Relaxed structures: AgNiO2

Films of AgNiO2 with (001) faces were cut to different thicknesses. Each has the bulk's composition, and bare surfaces. Indices refer to the conventional cell of the ordered crystal (C2/c). The in-plane lattice was held at the bulk's, and all atoms relaxed.

The (001) surface of AgNiO2 (C2/c), 5.0 Å film, spin-polarized, relaxed in r2SCAN:
8
Lattice="2.9149 0 0 -1.4574 6.3305 0 0 0 16.6387" pbc="T T F"
O 0.776 3.626 6.79
Ag 1.424 5.625 7.01
Ni 2.201 2.514 7.197
O 0.699 1.282 7.408
O 2.157 2.576 9.23
Ni 0.744 1.344 9.442
Ag 1.424 4.563 9.629
O 2.234 0.232 9.849

The (001) surface of AgNiO2 (C2/c), 5.0 Å film, spin-polarized, relaxed in PBEsol:
8
Lattice="2.8861 0 0 -1.443 6.2487 0 0 0 16.6387" pbc="T T F"
O 0.774 3.556 6.722
Ag 1.415 5.527 7.022
Ni 2.18 2.467 7.165
O 0.681 1.253 7.408
O 2.124 2.556 9.231
Ni 0.737 1.341 9.474
Ag 1.415 4.53 9.617
O 2.217 0.252 9.917

The (001) surface of AgNiO2 (C2/c), 7.4 Å film, spin-polarized, relaxed in r2SCAN:
12
Lattice="2.9149 0 0 -1.4574 6.3305 0 0 0 19.1208" pbc="T T F"
O 0.75 3.632 6.75
Ag 1.382 5.656 6.966
Ni 2.171 2.528 7.205
O 0.658 1.296 7.5
O 2.099 2.711 9.194
Ni 0.729 1.517 9.56
Ag 1.457 4.682 9.56
O 2.274 0.324 9.927
O 0.799 1.739 11.621
Ni 2.201 0.507 11.916
Ag 1.533 3.709 12.155
O -0.75 5.733 12.371

The (001) surface of AgNiO2 (C2/c), 7.4 Å film, spin-polarized, relaxed in PBEsol:
12
Lattice="2.8861 0 0 -1.443 6.2487 0 0 0 19.1208" pbc="T T F"
O 0.763 3.548 6.681
Ag 1.38 5.545 6.978
Ni 2.167 2.47 7.173
O 0.657 1.249 7.522
O 2.083 2.675 9.166
Ni 0.722 1.498 9.56
Ag 1.443 4.622 9.56
O 2.246 0.32 9.955
O 0.786 1.746 11.599
Ni 2.163 0.525 11.947
Ag 1.506 3.699 12.143
O -0.763 5.696 12.44

The (001) surface of AgNiO2 (C2/c), 9.9 Å film, spin-polarized, relaxed in r2SCAN:
16
Lattice="2.9149 0 0 -1.4574 6.3305 0 0 0 21.6029" pbc="T T F"
O 0.764 3.638 6.744
Ag 1.381 5.674 6.955
Ni 2.184 2.541 7.225
O 0.666 1.303 7.564
O 2.101 2.761 9.197
Ag 1.493 4.751 9.529
Ni 0.749 1.562 9.595
O 2.32 0.359 10.046
O 0.863 1.851 11.557
Ni 2.206 0.648 12.008
Ag 1.493 3.79 12.074
O -0.814 5.779 12.406
O 2.124 0.907 14.039
Ni -0.73 6 14.378
Ag 1.381 2.866 14.647
O 0.764 4.903 14.859

The (001) surface of AgNiO2 (C2/c), 9.9 Å film, spin-polarized, relaxed in PBEsol:
16
Lattice="2.8861 0 0 -1.443 6.2487 0 0 0 21.6029" pbc="T T F"
O 0.773 3.553 6.681
Ag 1.375 5.561 6.971
Ni 2.177 2.481 7.189
O 0.662 1.253 7.576
O 2.085 2.711 9.169
Ag 1.47 4.678 9.532
Ni 0.732 1.527 9.577
O 2.27 0.347 10.07
O 0.827 1.834 11.533
Ni 2.175 0.654 12.026
Ag 1.47 3.752 12.071
O -0.801 5.72 12.434
O 2.106 0.929 14.027
Ni -0.709 5.949 14.414
Ag 1.375 2.87 14.632
O 0.773 4.877 14.922
